Relaxed structures: KO

In KO, every K atom was replaced by Li, Na, Rb or Cs. Each began in the structure of KO, and the atoms and the lattice relaxed within its symmetry.

KO (P-62m), relaxed in PBEsol+D3 (SIESTA):
{"group": "P-62m", "cell": {"a": 6.969, "c": 4.922}, "sites": [["K", "3f", 0, 0.6311, 0], ["K", "3g", 0, 0.2939, 0.5], ["O", "2e", 0, 0, 0.153], ["O", "4h", "1/3", "2/3", 0.3453]]}

LiO (P-62m), relaxed in PBEsol (VASP):
{"group": "P-62m", "cell": {"a": 5.325, "c": 3.935}, "sites": [["Li", "3f", 0, 0.643, 0], ["Li", "3g", 0, 0.3093, 0.5], ["O", "2e", 0, 0, 0.1911], ["O", "4h", "1/3", "2/3", 0.3075]]}

LiO (P-62m), relaxed in PBEsol+D3 (SIESTA):
{"group": "P-62m", "cell": {"a": 5.299, "c": 3.912}, "sites": [["Li", "3f", 0, 0.6397, 0], ["Li", "3g", 0, 0.3069, 0.5], ["O", "2e", 0, 0, 0.1922], ["O", "4h", "1/3", "2/3", 0.3061]]}

NaO (P-62m), relaxed in PBEsol (VASP):
{"group": "P-62m", "cell": {"a": 6.201, "c": 4.437}, "sites": [["Na", "3f", 0, 0.6335, 0], ["Na", "3g", 0, 0.2993, 0.5], ["O", "2e", 0, 0, 0.1709], ["O", "4h", "1/3", "2/3", 0.3272]]}

NaO (P-62m), relaxed in PBEsol+D3 (SIESTA):
{"group": "P-62m", "cell": {"a": 6.18, "c": 4.364}, "sites": [["Na", "3f", 0, 0.6326, 0], ["Na", "3g", 0, 0.2991, 0.5], ["O", "2e", 0, 0, 0.1737], ["O", "4h", "1/3", "2/3", 0.3242]]}

RbO (P-62m), relaxed in PBEsol (VASP):
{"group": "P-62m", "cell": {"a": 7.334, "c": 5.307}, "sites": [["O", "2e", 0, 0, 0.1416], ["O", "4h", "1/3", "2/3", 0.3571], ["Rb", "3f", 0, 0.6323, 0], ["Rb", "3g", 0, 0.2918, 0.5]]}

RbO (P-62m), relaxed in PBEsol+D3 (SIESTA):
{"group": "P-62m", "cell": {"a": 7.314, "c": 5.208}, "sites": [["O", "2e", 0, 0, 0.1445], ["O", "4h", "1/3", "2/3", 0.3539], ["Rb", "3f", 0, 0.6297, 0], ["Rb", "3g", 0, 0.2907, 0.5]]}

CsO (P-62m), relaxed in PBEsol (VASP):
{"group": "P-62m", "cell": {"a": 7.699, "c": 5.675}, "sites": [["Cs", "3f", 0, 0.6355, 0], ["Cs", "3g", 0, 0.2921, 0.5], ["O", "2e", 0, 0, 0.1317], ["O", "4h", "1/3", "2/3", 0.3674]]}

CsO (P-62m), relaxed in PBEsol+D3 (SIESTA):
{"group": "P-62m", "cell": {"a": 7.643, "c": 5.595}, "sites": [["Cs", "3f", 0, 0.6331, 0], ["Cs", "3g", 0, 0.2908, 0.5], ["O", "2e", 0, 0, 0.134], ["O", "4h", "1/3", "2/3", 0.3648]]}

RbO (P-62m), held on the lattice of KO, relaxed in PBEsol (VASP):
{"group": "P-62m", "cell": {"a": 6.994, "c": 5.029}, "sites": [["O", "2e", 0, 0, 0.1466], ["O", "4h", "1/3", "2/3", 0.3507], ["Rb", "3f", 0, 0.6233, 0], ["Rb", "3g", 0, 0.2854, 0.5]]}

RbO (P-62m), held on the lattice of KO, relaxed in PBEsol+D3 (SIESTA):
{"group": "P-62m", "cell": {"a": 6.969, "c": 4.922}, "sites": [["O", "2e", 0, 0, 0.1496], ["O", "4h", "1/3", "2/3", 0.3473], ["Rb", "3f", 0, 0.622, 0], ["Rb", "3g", 0, 0.286, 0.5]]}
